Relaxed structures: AuIn2

In AuIn2, one In atom in 16 was replaced by Ti, Ni or Bi. All runs used one cell of 24 atoms, in which the atoms and the lattice relaxed.

Ti substituting for In in AuIn2 (Fm-3m), 1 in 16, relaxed in r2SCAN:
{"group": "F-43m", "cell": {"a": 13.062}, "sites": [["Au", "16e", 0.1203, 0.1203, 0.1203], ["Au", "16e", 0.1244, 0.1244, 0.6244], ["In", "4b", 0, 0, 0.5], ["In", "4c", 0.25, 0.25, 0.25], ["In", "4d", 0.25, 0.25, 0.75], ["In", "24f", 0, 0, 0.248], ["In", "24g", 0.0019, 0.25, 0.25], ["Ti", "4a", 0, 0, 0]]}

Ti substituting for In in AuIn2 (Fm-3m), 1 in 16, relaxed in PBEsol:
{"group": "F-43m", "cell": {"a": 12.996}, "sites": [["Au", "16e", 0.1205, 0.1205, 0.1205], ["Au", "16e", 0.1243, 0.1243, 0.6243], ["In", "4b", 0, 0, 0.5], ["In", "4c", 0.25, 0.25, 0.25], ["In", "4d", 0.25, 0.25, 0.75], ["In", "24f", 0, 0, 0.2477], ["In", "24g", 0.0017, 0.25, 0.25], ["Ti", "4a", 0, 0, 0]]}

Ti substituting for In in AuIn2 (Fm-3m), 1 in 16, relaxed in r2SCAN+rVV10:
{"group": "F-43m", "cell": {"a": 12.984}, "sites": [["Au", "16e", 0.1206, 0.1206, 0.1206], ["Au", "16e", 0.1245, 0.1245, 0.6245], ["In", "4b", 0, 0, 0.5], ["In", "4c", 0.25, 0.25, 0.25], ["In", "4d", 0.25, 0.25, 0.75], ["In", "24f", 0, 0, 0.248], ["In", "24g", 0.0018, 0.25, 0.25], ["Ti", "4a", 0, 0, 0]]}

Ni substituting for In in AuIn2 (Fm-3m), 1 in 16, relaxed in r2SCAN:
{"group": "F-43m", "cell": {"a": 13.029}, "sites": [["Au", "16e", 0.1231, 0.1231, 0.1231], ["Au", "16e", 0.124, 0.124, 0.624], ["In", "4b", 0, 0, 0.5], ["In", "4c", 0.25, 0.25, 0.25], ["In", "4d", 0.25, 0.25, 0.75], ["In", "24f", 0, 0, 0.2412], ["In", "24g", 0.0001, 0.25, 0.75], ["Ni", "4a", 0, 0, 0]]}

Ni substituting for In in AuIn2 (Fm-3m), 1 in 16, relaxed in PBEsol:
{"group": "F-43m", "cell": {"a": 12.964}, "sites": [["Au", "16e", 0.1227, 0.1227, 0.1227], ["Au", "16e", 0.1239, 0.1239, 0.6239], ["In", "4b", 0, 0, 0.5], ["In", "4c", 0.25, 0.25, 0.25], ["In", "4d", 0.25, 0.25, 0.75], ["In", "24f", 0, 0, 0.2416], ["In", "24g", 0.0002, 0.25, 0.25], ["Ni", "4a", 0, 0, 0]]}

Ni substituting for In in AuIn2 (Fm-3m), 1 in 16, relaxed in r2SCAN+rVV10:
{"group": "F-43m", "cell": {"a": 12.948}, "sites": [["Au", "16e", 0.1232, 0.1232, 0.1232], ["Au", "16e", 0.1241, 0.1241, 0.6241], ["In", "4b", 0, 0, 0.5], ["In", "4c", 0.25, 0.25, 0.25], ["In", "4d", 0.25, 0.25, 0.75], ["In", "24f", 0, 0, 0.2415], ["In", "24g", 0.0001, 0.25, 0.75], ["Ni", "4a", 0, 0, 0]]}

Bi substituting for In in AuIn2 (Fm-3m), 1 in 16, relaxed in r2SCAN:
{"group": "F-43m", "cell": {"a": 13.217}, "sites": [["Au", "16e", 0.1258, 0.1258, 0.6258], ["Au", "16e", 0.1282, 0.1282, 0.1282], ["Bi", "4a", 0, 0, 0], ["In", "4b", 0, 0, 0.5], ["In", "4c", 0.25, 0.25, 0.25], ["In", "4d", 0.25, 0.25, 0.75], ["In", "24f", 0, 0, 0.2534], ["In", "24g", 0.0009, 0.25, 0.75]]}

Bi substituting for In in AuIn2 (Fm-3m), 1 in 16, relaxed in PBEsol:
{"group": "F-43m", "cell": {"a": 13.148}, "sites": [["Au", "16e", 0.1256, 0.1256, 0.6256], ["Au", "16e", 0.1277, 0.1277, 0.1277], ["Bi", "4a", 0, 0, 0], ["In", "4b", 0, 0, 0.5], ["In", "4c", 0.25, 0.25, 0.25], ["In", "4d", 0.25, 0.25, 0.75], ["In", "24f", 0, 0, 0.2533], ["In", "24g", 0.0009, 0.25, 0.75]]}

Bi substituting for In in AuIn2 (Fm-3m), 1 in 16, relaxed in r2SCAN+rVV10:
{"group": "F-43m", "cell": {"a": 13.132}, "sites": [["Au", "16e", 0.1258, 0.1258, 0.6258], ["Au", "16e", 0.1282, 0.1282, 0.1282], ["Bi", "4a", 0, 0, 0], ["In", "4b", 0, 0, 0.5], ["In", "4c", 0.25, 0.25, 0.25], ["In", "4d", 0.25, 0.25, 0.75], ["In", "24f", 0, 0, 0.2534], ["In", "24g", 0.001, 0.25, 0.75]]}
